Relaxed structures: In2GaAlSb4

One point defect at a time was put into In2GaAlSb4: Al vacancy; Al interstitial. The perfect cell has 32 atoms. Its lattice was held, and the atoms relaxed.

In2GaAlSb4 (Pm), relaxed in PBEsol (VASP):
{"group": "Pm", "cell": {"a": 6.307, "b": 4.476, "c": 8.963, "beta": 90.04}, "sites": [["Al", "1b", 0.4994, 0.5, 0.743], ["Ga", "1a", 0.9986, 0, 0.506], ["In", "1a", 0.0003, 0, 0.9927], ["In", "1b", 0.4998, 0.5, 0.2586], ["Sb", "1a", 0.7361, 0, 0.7379], ["Sb", "1a", 0.766, 0, 0.2602], ["Sb", "1b", 0.2329, 0.5, 0.5109], ["Sb", "1b", 0.2669, 0.5, 0.9908]]}

A neutral Al vacancy in In2GaAlSb4 (Pm), 32-atom cell, relaxed in PBEsol (VASP):
31
Lattice="-6.3074 8.9529 -0.0024 -6.3074 -8.9529 -0.0024 -6.3039 0 8.9609" pbc="T T T"
In -6.208 -4.615 0.06
Sb -10.953 -2.229 0.09
Sb -4.646 -2.247 0.092
In -12.515 0.138 0.057
Sb -4.671 2.238 0.064
In -6.401 -0.01 0.151
In -6.401 4.487 0.151
Sb -10.639 2.238 0.5
Al -9.461 -6.715 2.292
Sb -7.937 -4.464 2.327
Al -9.408 -2.158 2.287
Sb -8.193 0.274 2.347
Sb -8.193 4.203 2.347
Al -9.408 6.635 2.287
Sb -7.937 8.94 2.327
Sb -10.923 2.238 4.044
Ga -6.393 0.006 4.331
Ga -6.393 4.471 4.331
Sb -11.15 -2.228 4.358
Sb -4.843 -2.248 4.36
Ga -12.556 0.094 4.403
Sb -4.856 2.238 4.408
Ga -12.556 4.383 4.403
In -9.548 2.238 6.546
Sb -14.064 -4.519 6.624
In -9.45 -2.24 6.643
Sb -14.077 0.048 6.626
Sb -7.757 0.043 6.627
Sb -14.077 4.428 6.626
In -9.45 6.716 6.643
In -9.571 -6.715 6.793

A neutral Al interstitial in In2GaAlSb4 (Pm), 32-atom cell, relaxed in PBEsol (VASP):
33
Lattice="-6.3074 8.9529 -0.0024 -6.3074 -8.9529 -0.0024 -6.3039 0 8.9609" pbc="T T T"
In -6.285 0.017 0.02
In -6.278 4.607 0.024
In -6.244 -4.393 0.07
Sb -10.862 -2.157 0.07
Sb -4.557 -2.165 0.062
In -12.559 0.062 0.054
Sb -10.908 2.307 0.068
Sb -4.704 2.309 0.236
Sb -7.913 -8.876 2.329
Al -9.38 -6.644 2.318
Sb -7.919 -4.406 2.333
Al -9.424 -2.193 2.3
Sb -7.927 0.03 2.305
Al -9.427 2.311 2.254
Sb -7.936 4.591 2.297
Al -9.416 6.817 2.28
Al -12.543 -4.36 4.401
Ga -6.266 -4.438 4.402
Sb -4.751 -2.249 4.37
Sb -11.089 -2.124 4.368
Ga -6.193 -0.034 4.389
Ga -12.563 0.093 4.395
Sb -11.072 2.309 4.405
Sb -4.744 2.297 4.398
Ga -7.819 2.273 4.503
Sb -14.054 -4.421 6.646
In -15.711 -2.164 6.63
In -9.413 -2.163 6.616
Sb -14.04 0.071 6.586
Sb -7.737 0.085 6.621
Sb -14.042 4.557 6.593
In -9.393 -6.641 6.676
In -9.553 2.311 6.852
